Relaxed structures: PbSe

Films of PbSe with (110) faces were cut to different thicknesses. Each has the bulk's composition, and bare surfaces. The in-plane lattice was held at the bulk's, and all atoms relaxed.

The (110) surface of PbSe (Fm-3m), 4.4 Å film, relaxed in PBEsol:
4
Lattice="4.3144 0 0 0 6.1015 0 0 0 15.1842" pbc="T T F"
Pb 2.157 3.051 6.622
Se 2.157 0 6.75
Se 0 3.051 8.434
Pb 0 0 8.562

The (110) surface of PbSe (Fm-3m), 8.7 Å film, relaxed in PBEsol:
8
Lattice="4.3144 0 0 0 6.1015 0 0 0 19.5526" pbc="T T F"
Se 2.157 0 6.593
Pb 2.157 3.051 6.665
Pb 0 0 8.471
Se 0 3.051 8.526
Se 2.157 0 11.027
Pb 2.157 3.051 11.082
Pb 0 0 12.888
Se 0 3.051 12.96

The (110) surface of PbSe (Fm-3m), 13.1 Å film, relaxed in PBEsol:
12
Lattice="4.3144 0 0 0 6.1015 0 0 0 23.9211" pbc="T T F"
Se 2.157 0 6.572
Pb 2.157 3.051 6.695
Pb 0 0 8.478
Se 0 3.051 8.578
Se 2.157 0 10.938
Pb 2.157 3.051 11.028
Pb 0 0 12.893
Se 0 3.051 12.983
Se 2.157 0 15.343
Pb 2.157 3.051 15.443
Pb 0 0 17.226
Se 0 3.051 17.349

The (110) surface of PbSe (Fm-3m), 17.5 Å film, relaxed in PBEsol:
16
Lattice="4.3144 0 0 0 6.1015 0 0 0 28.2895" pbc="T T F"
Se 2.157 0 6.586
Pb 2.157 3.051 6.722
Pb 0 0 8.505
Se 0 3.051 8.616
Se 2.157 0 10.933
Pb 2.157 3.051 11.022
Pb 0 0 12.932
Se 0 3.051 13.015
Se 2.157 0 15.274
Pb 2.157 3.051 15.358
Pb 0 0 17.268
Se 0 3.051 17.356
Se 2.157 0 19.674
Pb 2.157 3.051 19.784
Pb 0 0 21.567
Se 0 3.051 21.703
